Relaxed structures: DyNbO4

Films of DyNbO4 with (010) faces were cut to different thicknesses. Each has the bulk's composition, and bare surfaces. The in-plane lattice was held at the bulk's, and all atoms relaxed.

The (010) surface of DyNbO4 (C2/c), 5.5 Å film, spin-polarized, relaxed in PBEsol:
12
Lattice="5.2865 -0.0006 0 -0.4281 5.0414 0 0 0 17.7749" pbc="T T F"
O 3.806 0.297 6.578
O 1.267 2.223 6.578
Nb 2.536 1.26 7.49
Dy -0.321 3.781 7.539
O 3.463 2.569 8.48
O 1.182 4.993 8.48
O 0.82 2.569 9.294
O 3.825 4.993 9.294
Dy 2.322 3.781 10.235
Nb -0.107 1.26 10.285
O 1.162 0.297 11.197
O 3.91 2.223 11.197

The (010) surface of DyNbO4 (C2/c), 5.5 Å film, spin-polarized, relaxed in r2SCAN:
12
Lattice="5.3152 0.0279 0 -0.4032 5.0751 0 0 0 17.7749" pbc="T T F"
O 3.832 0.318 6.573
O 1.281 2.247 6.573
Nb 2.557 1.283 7.477
Dy -0.302 3.806 7.534
O 3.496 2.6 8.451
O 1.215 5.041 8.451
O 0.838 2.586 9.324
O 3.872 5.054 9.324
Dy 2.355 3.82 10.241
Nb -0.101 1.269 10.298
O 1.175 0.304 11.202
O 3.939 2.261 11.202
